Relaxed structures: CoZn

Films of CoZn with (10-10) faces were cut to different thicknesses. Each has the bulk's composition, and bare surfaces. The in-plane lattice was held at the bulk's, and all atoms relaxed.

The (10-10) surface of CoZn (P63/mmc), 4.5 Å film, spin-polarized, relaxed in PBE (VASP):
8
Lattice="2.6042 0 0 0 8.3493 0 0 0 16.7584" pbc="T T F"
Zn 1.302 -0.001 6.993
Zn 1.302 4.175 6.993
Co 0 2.087 7.417
Co 0 6.262 7.425
Co 1.302 2.087 9.334
Co 1.302 6.262 9.342
Zn 0 0.001 9.765
Zn 0 4.174 9.765

The (10-10) surface of CoZn (P63/mmc), 6.8 Å film, spin-polarized, relaxed in PBE (VASP):
12
Lattice="2.6042 0 0 0 8.3493 0 0 0 19.0135" pbc="T T F"
Zn 1.302 4.277 6.965
Zn 1.302 8.247 6.965
Co 0 2.087 7.118
Co 0 6.262 7.887
Co 1.302 2.087 9.069
Zn 0 0 9.507
Zn 0 4.175 9.507
Co 1.302 6.262 9.944
Co 0 2.087 11.126
Co 0 6.262 11.896
Zn 1.302 0.102 12.049
Zn 1.302 4.073 12.049

The (10-10) surface of CoZn (P63/mmc), 9.0 Å film, spin-polarized, relaxed in PBE (VASP):
16
Lattice="2.6042 0 0 0 8.3493 0 0 0 21.2685" pbc="T T F"
Zn 1.302 4.288 6.945
Zn 1.302 8.236 6.945
Co 0 2.087 7.188
Co 0 6.262 7.94
Co 1.302 2.087 9.137
Zn 0 4.184 9.438
Zn 0 8.34 9.438
Co 1.302 6.262 10.04
Co 0 2.087 11.229
Zn 1.302 0.009 11.83
Zn 1.302 4.166 11.83
Co 0 6.262 12.132
Co 1.302 2.087 13.329
Co 1.302 6.262 14.08
Zn 0 0.113 14.324
Zn 0 4.062 14.324
